Relaxed structures: Hf2Zr2CN3

In Hf2Zr2CN3, every Zr atom was replaced by Ti, Nb or Ta. Each began in the structure of Hf2Zr2CN3, and the atoms and the lattice relaxed within its symmetry.

Hf2Zr2CN3 (Pmmm), relaxed in AM05 (VASP):
{"group": "Pmmm", "cell": {"a": 3.217, "b": 4.538, "c": 6.441}, "sites": [["C", "1d", 0.5, 0, 0.5], ["Hf", "1f", 0.5, 0.5, 0], ["Hf", "1h", 0.5, 0.5, 0.5], ["N", "1b", 0.5, 0, 0], ["N", "2r", 0, 0.5, 0.2463], ["Zr", "2q", 0, 0, 0.2529]]}

Hf2Ti2CN3 (Pmmm), relaxed in AM05 (VASP):
{"group": "Pmmm", "cell": {"a": 3.099, "b": 4.392, "c": 6.211}, "sites": [["C", "1d", 0.5, 0, 0.5], ["Hf", "1f", 0.5, 0.5, 0], ["Hf", "1h", 0.5, 0.5, 0.5], ["N", "1b", 0.5, 0, 0], ["N", "2r", 0, 0.5, 0.2471], ["Ti", "2q", 0, 0, 0.2587]]}

Hf2Nb2CN3 (Pmmm), relaxed in AM05 (VASP):
{"group": "Pmmm", "cell": {"a": 3.14, "b": 4.461, "c": 6.301}, "sites": [["C", "1d", 0.5, 0, 0.5], ["Hf", "1f", 0.5, 0.5, 0], ["Hf", "1h", 0.5, 0.5, 0.5], ["N", "1b", 0.5, 0, 0], ["N", "2r", 0, 0.5, 0.2483], ["Nb", "2q", 0, 0, 0.2626]]}

Hf2Ta2CN3 (Pmmm), relaxed in PBEsol (our DFT code):
{"group": "Pmmm", "cell": {"a": 3.144, "b": 4.461, "c": 6.319}, "sites": [["C", "1d", 0.5, 0, 0.5], ["Hf", "1f", 0.5, 0.5, 0], ["Hf", "1h", 0.5, 0.5, 0.5], ["N", "1b", 0.5, 0, 0], ["N", "2r", 0, 0.5, 0.2486], ["Ta", "2q", 0, 0, 0.2631]]}

Hf2Ta2CN3 (Pmmm), relaxed in AM05 (VASP):
{"group": "Pmmm", "cell": {"a": 3.136, "b": 4.452, "c": 6.304}, "sites": [["C", "1d", 0.5, 0, 0.5], ["Hf", "1f", 0.5, 0.5, 0], ["Hf", "1h", 0.5, 0.5, 0.5], ["N", "1b", 0.5, 0, 0], ["N", "2r", 0, 0.5, 0.2486], ["Ta", "2q", 0, 0, 0.263]]}

Hf2Ti2CN3 (Pmmm), held on the lattice of Hf2Zr2CN3, relaxed in r2SCAN (our DFT code):
{"group": "Pmmm", "cell": {"a": 3.247, "b": 4.572, "c": 6.504}, "sites": [["C", "1d", 0.5, 0, 0.5], ["Hf", "1f", 0.5, 0.5, 0], ["Hf", "1h", 0.5, 0.5, 0.5], ["N", "1b", 0.5, 0, 0], ["N", "2r", 0, 0.5, 0.2453], ["Ti", "2q", 0, 0, 0.2664]]}

Hf2Ti2CN3 (Pmmm), held on the lattice of Hf2Zr2CN3, relaxed in PBEsol (our DFT code):
{"group": "Pmmm", "cell": {"a": 3.224, "b": 4.546, "c": 6.456}, "sites": [["C", "1d", 0.5, 0, 0.5], ["Hf", "1f", 0.5, 0.5, 0], ["Hf", "1h", 0.5, 0.5, 0.5], ["N", "1b", 0.5, 0, 0], ["N", "2r", 0, 0.5, 0.2464], ["Ti", "2q", 0, 0, 0.2637]]}

Hf2Ti2CN3 (Pmmm), held on the lattice of Hf2Zr2CN3, relaxed in AM05 (VASP):
{"group": "Pmmm", "cell": {"a": 3.217, "b": 4.538, "c": 6.441}, "sites": [["C", "1d", 0.5, 0, 0.5], ["Hf", "1f", 0.5, 0.5, 0], ["Hf", "1h", 0.5, 0.5, 0.5], ["N", "1b", 0.5, 0, 0], ["N", "2r", 0, 0.5, 0.2462], ["Ti", "2q", 0, 0, 0.2636]]}
